Relaxed structures: Ni3Cu3Sn2

Hydrostatic pressure was applied to Ni3Cu3Sn2. The atoms and the lattice relaxed at each pressure.

Ni3Cu3Sn2 (R-3m), at 4 GPa, relaxed in PBE (GPAW):
{"group": "R-3m", "cell": {"a": 4.211, "c": 20.881}, "sites": [["Cu", "3b", 0, 0, 0.5], ["Cu", "6c", 0, 0, 0.3731], ["Ni", "3a", 0, 0, 0], ["Ni", "6c", 0, 0, 0.1245], ["Sn", "6c", 0, 0, 0.2473]]}

Ni3Cu3Sn2 (R-3m), at 8 GPa, relaxed in PBE (GPAW):
{"group": "R-3m", "cell": {"a": 4.179, "c": 20.705}, "sites": [["Cu", "3b", 0, 0, 0.5], ["Cu", "6c", 0, 0, 0.3733], ["Ni", "3a", 0, 0, 0], ["Ni", "6c", 0, 0, 0.1246], ["Sn", "6c", 0, 0, 0.2475]]}

Ni3Cu3Sn2 (R-3m), at 16 GPa, relaxed in PBE (GPAW):
{"group": "R-3m", "cell": {"a": 4.123, "c": 20.408}, "sites": [["Cu", "3b", 0, 0, 0.5], ["Cu", "6c", 0, 0, 0.3737], ["Ni", "3a", 0, 0, 0], ["Ni", "6c", 0, 0, 0.1247], ["Sn", "6c", 0, 0, 0.2478]]}
